Relaxed structures: TiNbMoZn

A uniaxial stress strained TiNbMoZn along [001]. Positive strain is tensile. The atoms and the rest of the lattice relaxed, so that the only stress is the imposed one.

TiNbMoZn (P4mm), relaxed in rVV10 (VASP):
{"group": "P4mm", "cell": {"a": 3.291, "c": 6.075}, "sites": [["Mo", "1b", 0.5, 0.5, 0.2449], ["Nb", "1a", 0, 0, 0.4896], ["Ti", "1a", 0, 0, 0.999], ["Zn", "1b", 0.5, 0.5, 0.7545]]}

TiNbMoZn (P4mm), relaxed in N12 (VASP):
{"group": "P4mm", "cell": {"a": 3.239, "c": 6.021}, "sites": [["Mo", "1b", 0.5, 0.5, 0.2447], ["Nb", "1a", 0, 0, 0.4874], ["Ti", "1a", 0, 0, 0.0021], ["Zn", "1b", 0.5, 0.5, 0.7538]]}

TiNbMoZn (P4mm), relaxed in r2SCAN+rVV10 (our DFT code):
{"group": "P4mm", "cell": {"a": 3.25, "c": 6.005}, "sites": [["Mo", "1b", 0.5, 0.5, 0.2462], ["Nb", "1a", 0, 0, 0.4886], ["Ti", "1a", 0, 0, 0.9993], ["Zn", "1b", 0.5, 0.5, 0.754]]}

TiNbMoZn (P4mm), relaxed in LDA (SIESTA):
{"group": "P4mm", "cell": {"a": 3.213, "c": 5.899}, "sites": [["Mo", "1b", 0.5, 0.5, 0.2442], ["Nb", "1a", 0, 0, 0.491], ["Ti", "1a", 0, 0, 0.9984], ["Zn", "1b", 0.5, 0.5, 0.7545]]}

TiNbMoZn (P4mm), -1% uniaxial strain along [001], relaxed in r2SCAN (our DFT code):
{"group": "P4mm", "cell": {"a": 3.268, "c": 5.965}, "sites": [["Mo", "1b", 0.5, 0.5, 0.2463], ["Nb", "1a", 0, 0, 0.4889], ["Ti", "1a", 0, 0, 0.9989], ["Zn", "1b", 0.5, 0.5, 0.7538]]}

TiNbMoZn (P4mm), -1% uniaxial strain along [001], relaxed in PBEsol (our DFT code):
{"group": "P4mm", "cell": {"a": 3.245, "c": 5.902}, "sites": [["Mo", "1b", 0.5, 0.5, 0.2455], ["Nb", "1a", 0, 0, 0.4901], ["Ti", "1a", 0, 0, 0.9986], ["Zn", "1b", 0.5, 0.5, 0.7537]]}

TiNbMoZn (P4mm), -1% uniaxial strain along [001], relaxed in rVV10 (VASP):
{"group": "P4mm", "cell": {"a": 3.301, "c": 6.015}, "sites": [["Mo", "1b", 0.5, 0.5, 0.2451], ["Nb", "1a", 0, 0, 0.4904], ["Ti", "1a", 0, 0, 0.9982], ["Zn", "1b", 0.5, 0.5, 0.7544]]}

TiNbMoZn (P4mm), -1% uniaxial strain along [001], relaxed in N12 (VASP):
{"group": "P4mm", "cell": {"a": 3.248, "c": 5.961}, "sites": [["Mo", "1b", 0.5, 0.5, 0.2448], ["Nb", "1a", 0, 0, 0.4884], ["Ti", "1a", 0, 0, 0.0009], ["Zn", "1b", 0.5, 0.5, 0.7539]]}

TiNbMoZn (P4mm), -1% uniaxial strain along [001], relaxed in r2SCAN+rVV10 (our DFT code):
{"group": "P4mm", "cell": {"a": 3.259, "c": 5.944}, "sites": [["Mo", "1b", 0.5, 0.5, 0.2462], ["Nb", "1a", 0, 0, 0.4895], ["Ti", "1a", 0, 0, 0.9984], ["Zn", "1b", 0.5, 0.5, 0.7539]]}

TiNbMoZn (P4mm), -1% uniaxial strain along [001], relaxed in HSE06 (our DFT code):
{"group": "P4mm", "cell": {"a": 3.261, "c": 6.0}, "sites": [["Mo", "1b", 0.5, 0.5, 0.2467], ["Nb", "1a", 0, 0, 0.4849], ["Ti", "1a", 0, 0, 0.0027], ["Zn", "1b", 0.5, 0.5, 0.7536]]}

TiNbMoZn (P4mm), -2% uniaxial strain along [001], relaxed in r2SCAN (our DFT code):
{"group": "P4mm", "cell": {"a": 3.278, "c": 5.905}, "sites": [["Mo", "1b", 0.5, 0.5, 0.2464], ["Nb", "1a", 0, 0, 0.4898], ["Ti", "1a", 0, 0, 0.998], ["Zn", "1b", 0.5, 0.5, 0.7538]]}

TiNbMoZn (P4mm), -2% uniaxial strain along [001], relaxed in PBEsol (our DFT code):
{"group": "P4mm", "cell": {"a": 3.254, "c": 5.842}, "sites": [["Mo", "1b", 0.5, 0.5, 0.2456], ["Nb", "1a", 0, 0, 0.491], ["Ti", "1a", 0, 0, 0.9977], ["Zn", "1b", 0.5, 0.5, 0.7537]]}

TiNbMoZn (P4mm), -2% uniaxial strain along [001], relaxed in rVV10 (VASP):
{"group": "P4mm", "cell": {"a": 3.311, "c": 5.954}, "sites": [["Mo", "1b", 0.5, 0.5, 0.2452], ["Nb", "1a", 0, 0, 0.4912], ["Ti", "1a", 0, 0, 0.9973], ["Zn", "1b", 0.5, 0.5, 0.7543]]}

TiNbMoZn (P4mm), -2% uniaxial strain along [001], relaxed in N12 (VASP):
{"group": "P4mm", "cell": {"a": 3.258, "c": 5.9}, "sites": [["Mo", "1b", 0.5, 0.5, 0.2449], ["Nb", "1a", 0, 0, 0.4893], ["Ti", "1a", 0, 0, 0.9998], ["Zn", "1b", 0.5, 0.5, 0.7539]]}

TiNbMoZn (P4mm), -2% uniaxial strain along [001], relaxed in r2SCAN+rVV10 (our DFT code):
{"group": "P4mm", "cell": {"a": 3.268, "c": 5.884}, "sites": [["Mo", "1b", 0.5, 0.5, 0.2463], ["Nb", "1a", 0, 0, 0.4903], ["Ti", "1a", 0, 0, 0.9975], ["Zn", "1b", 0.5, 0.5, 0.7539]]}

TiNbMoZn (P4mm), -2% uniaxial strain along [001], relaxed in HSE06 (our DFT code):
{"group": "P4mm", "cell": {"a": 3.269, "c": 5.939}, "sites": [["Mo", "1b", 0.5, 0.5, 0.2467], ["Nb", "1a", 0, 0, 0.486], ["Ti", "1a", 0, 0, 0.0016], ["Zn", "1b", 0.5, 0.5, 0.7537]]}

TiNbMoZn (P4mm), -3% uniaxial strain along [001], relaxed in r2SCAN (our DFT code):
{"group": "P4mm", "cell": {"a": 3.287, "c": 5.845}, "sites": [["Mo", "1b", 0.5, 0.5, 0.2464], ["Nb", "1a", 0, 0, 0.4906], ["Ti", "1a", 0, 0, 0.9972], ["Zn", "1b", 0.5, 0.5, 0.7538]]}

TiNbMoZn (P4mm), -3% uniaxial strain along [001], relaxed in PBEsol (our DFT code):
{"group": "P4mm", "cell": {"a": 3.263, "c": 5.783}, "sites": [["Mo", "1b", 0.5, 0.5, 0.2457], ["Nb", "1a", 0, 0, 0.4919], ["Ti", "1a", 0, 0, 0.9967], ["Zn", "1b", 0.5, 0.5, 0.7536]]}

TiNbMoZn (P4mm), -3% uniaxial strain along [001], relaxed in rVV10 (VASP):
{"group": "P4mm", "cell": {"a": 3.32, "c": 5.893}, "sites": [["Mo", "1b", 0.5, 0.5, 0.2453], ["Nb", "1a", 0, 0, 0.492], ["Ti", "1a", 0, 0, 0.9965], ["Zn", "1b", 0.5, 0.5, 0.7542]]}

TiNbMoZn (P4mm), -3% uniaxial strain along [001], relaxed in N12 (VASP):
{"group": "P4mm", "cell": {"a": 3.267, "c": 5.84}, "sites": [["Mo", "1b", 0.5, 0.5, 0.245], ["Nb", "1a", 0, 0, 0.4903], ["Ti", "1a", 0, 0, 0.9988], ["Zn", "1b", 0.5, 0.5, 0.7539]]}

TiNbMoZn (P4mm), -3% uniaxial strain along [001], relaxed in r2SCAN+rVV10 (our DFT code):
{"group": "P4mm", "cell": {"a": 3.278, "c": 5.824}, "sites": [["Mo", "1b", 0.5, 0.5, 0.2463], ["Nb", "1a", 0, 0, 0.4912], ["Ti", "1a", 0, 0, 0.9967], ["Zn", "1b", 0.5, 0.5, 0.7538]]}

TiNbMoZn (P4mm), -3% uniaxial strain along [001], relaxed in HSE06 (our DFT code):
{"group": "P4mm", "cell": {"a": 3.278, "c": 5.879}, "sites": [["Mo", "1b", 0.5, 0.5, 0.2468], ["Nb", "1a", 0, 0, 0.487], ["Ti", "1a", 0, 0, 0.0006], ["Zn", "1b", 0.5, 0.5, 0.7537]]}

TiNbMoZn (P4mm), -3% uniaxial strain along [001], relaxed in LDA (SIESTA):
{"group": "P4mm", "cell": {"a": 3.241, "c": 5.721}, "sites": [["Mo", "1b", 0.5, 0.5, 0.2446], ["Nb", "1a", 0, 0, 0.4935], ["Ti", "1a", 0, 0, 0.9957], ["Zn", "1b", 0.5, 0.5, 0.7542]]}

TiNbMoZn (P4mm), -3% uniaxial strain along [001], other dimensions held, relaxed in r2SCAN (our DFT code):
{"group": "P4mm", "cell": {"a": 3.259, "c": 5.845}, "sites": [["Mo", "1b", 0.5, 0.5, 0.2459], ["Nb", "1a", 0, 0, 0.491], ["Ti", "1a", 0, 0, 0.9971], ["Zn", "1b", 0.5, 0.5, 0.754]]}

TiNbMoZn (P4mm), -3% uniaxial strain along [001], other dimensions held, relaxed in PBEsol (our DFT code):
{"group": "P4mm", "cell": {"a": 3.235, "c": 5.783}, "sites": [["Mo", "1b", 0.5, 0.5, 0.2452], ["Nb", "1a", 0, 0, 0.4922], ["Ti", "1a", 0, 0, 0.9967], ["Zn", "1b", 0.5, 0.5, 0.7539]]}

TiNbMoZn (P4mm), -3% uniaxial strain along [001], other dimensions held, relaxed in rVV10 (VASP):
{"group": "P4mm", "cell": {"a": 3.291, "c": 5.893}, "sites": [["Mo", "1b", 0.5, 0.5, 0.2447], ["Nb", "1a", 0, 0, 0.4924], ["Ti", "1a", 0, 0, 0.9964], ["Zn", "1b", 0.5, 0.5, 0.7545]]}

TiNbMoZn (P4mm), -3% uniaxial strain along [001], other dimensions held, relaxed in N12 (VASP):
{"group": "P4mm", "cell": {"a": 3.239, "c": 5.84}, "sites": [["Mo", "1b", 0.5, 0.5, 0.2444], ["Nb", "1a", 0, 0, 0.4906], ["Ti", "1a", 0, 0, 0.9987], ["Zn", "1b", 0.5, 0.5, 0.7543]]}

TiNbMoZn (P4mm), -3% uniaxial strain along [001], other dimensions held, relaxed in r2SCAN+rVV10 (our DFT code):
{"group": "P4mm", "cell": {"a": 3.25, "c": 5.824}, "sites": [["Mo", "1b", 0.5, 0.5, 0.2458], ["Nb", "1a", 0, 0, 0.4915], ["Ti", "1a", 0, 0, 0.9966], ["Zn", "1b", 0.5, 0.5, 0.7541]]}

TiNbMoZn (P4mm), -3% uniaxial strain along [001], other dimensions held, relaxed in HSE06 (our DFT code):
{"group": "P4mm", "cell": {"a": 3.252, "c": 5.879}, "sites": [["Mo", "1b", 0.5, 0.5, 0.2463], ["Nb", "1a", 0, 0, 0.4873], ["Ti", "1a", 0, 0, 0.0005], ["Zn", "1b", 0.5, 0.5, 0.7539]]}
